Relaxed structures: Cd2Zn3S4Se

Films of Cd2Zn3S4Se with (11-20) faces were cut to different thicknesses. Each has the bulk's composition, and bare surfaces. Indices refer to the conventional cell of the ordered crystal (R3m). The in-plane lattice was held at the bulk's, and all atoms relaxed.

Cd2Zn3S4Se (R3m), relaxed in PBEsol (Quantum ESPRESSO):
{"group": "R3m", "cell": {"a": 3.947, "c": 48.862}, "sites": [["Cd", "3a", 0, 0, 0.1978], ["Cd", "3a", 0, 0, 0.6028], ["S", "3a", 0, 0, 0.249], ["S", "3a", 0, 0, 0.4496], ["S", "3a", 0, 0, 0.6542], ["S", "3a", 0, 0, 0.8443], ["Se", "3a", 0, 0, 0.0516], ["Zn", "3a", 0, 0, 0.0017], ["Zn", "3a", 0, 0, 0.4022], ["Zn", "3a", 0, 0, 0.797]]}

The (11-20) surface of Cd2Zn3S4Se (R3m), 4.0 Å film, relaxed in PBEsol (Quantum ESPRESSO):
20
Lattice="16.445 0.0004 0 -0.9473 6.7698 0 0 0 14.9751" pbc="T T F"
S 8.391 2.36 6.229
S 11.406 5.277 6.196
Se 1.874 3.909 6.278
S 15.473 1.293 6.474
S 4.729 6.525 6.498
Zn 6.398 1.807 7.132
Cd 9.231 4.514 7.08
Cd 13.22 0.588 7.195
Zn -0.242 3.314 7.197
Zn 2.661 5.957 7.214
Zn 3.135 2.572 7.761
Cd 12.746 3.973 7.78
Zn 5.924 5.192 7.843
Zn -0.716 6.699 7.778
Cd 9.705 1.129 7.895
S 5.202 3.14 8.477
S 15 4.678 8.501
Se 2.348 0.524 8.697
S 7.917 5.745 8.746
S 11.879 1.892 8.779

The (11-20) surface of Cd2Zn3S4Se (R3m), 5.9 Å film, relaxed in PBEsol (Quantum ESPRESSO):
30
Lattice="16.445 0.0004 0 -0.9473 6.7698 0 0 0 16.9503" pbc="T T F"
S 11.605 5.075 6.231
S 8.431 2.278 6.255
Se 2.004 3.746 6.339
S 15.613 1.169 6.49
S 4.832 6.446 6.499
Cd 9.269 4.532 6.735
Cd 13.253 0.581 6.794
Zn 2.689 5.931 6.933
Zn 6.346 1.817 6.957
Zn -0.233 3.29 6.995
Zn 16.367 0.199 8.475
Se 2.367 0.49 8.475
Cd 9.353 1.466 8.475
S 11.877 1.813 8.475
Zn 2.881 2.896 8.475
S 5.223 3.142 8.475
Cd 12.481 4.265 8.475
S 15.035 4.612 8.475
Zn 5.645 5.492 8.475
S 7.965 5.756 8.475
Zn 6.346 1.817 9.993
Zn -0.233 3.29 9.955
Zn 2.689 5.931 10.018
Cd 13.253 0.581 10.156
Cd 9.269 4.532 10.215
S 15.613 1.169 10.461
S 4.832 6.446 10.451
Se 2.004 3.746 10.611
S 8.431 2.278 10.695
S 11.605 5.075 10.719

The (11-20) surface of Cd2Zn3S4Se (R3m), 7.9 Å film, relaxed in PBEsol (Quantum ESPRESSO):
40
Lattice="16.445 0.0004 0 -0.9473 6.7698 0 0 0 18.9254" pbc="T T F"
S 11.564 5.099 6.122
S 8.407 2.298 6.17
Se 1.997 3.755 6.295
S 15.646 1.152 6.523
S 4.82 6.451 6.536
Cd 9.276 4.507 6.807
Cd 13.307 0.515 6.899
Zn 6.391 1.801 7.046
Zn 2.702 5.889 7.044
Zn -0.178 3.25 7.118
Cd 9.471 1.397 8.24
Cd 12.547 4.188 8.232
Zn 2.955 2.827 8.317
Zn 16.422 0.124 8.421
Zn 5.679 5.442 8.414
S 11.954 1.769 8.544
S 5.265 3.108 8.537
S 15.056 4.562 8.539
S 7.984 5.732 8.528
Se 2.407 0.451 8.576
Se 1.934 3.836 10.35
S 15.529 1.178 10.387
S 8.458 2.347 10.398
S 11.481 5.154 10.381
S 4.791 6.493 10.389
Zn 6.153 2.057 10.511
Zn 15.949 3.509 10.504
Zn 2.481 6.212 10.608
Cd 13.021 0.803 10.694
Cd 8.997 4.782 10.685
Zn -0.652 6.635 11.807
Zn 3.175 2.504 11.881
Zn 5.918 5.185 11.88
Cd 12.833 3.9 12.026
Cd 9.75 1.122 12.119
S 5.294 3.066 12.389
S 15.172 4.537 12.403
Se 2.47 0.37 12.63
S 12.037 1.714 12.803
S 7.934 5.683 12.756
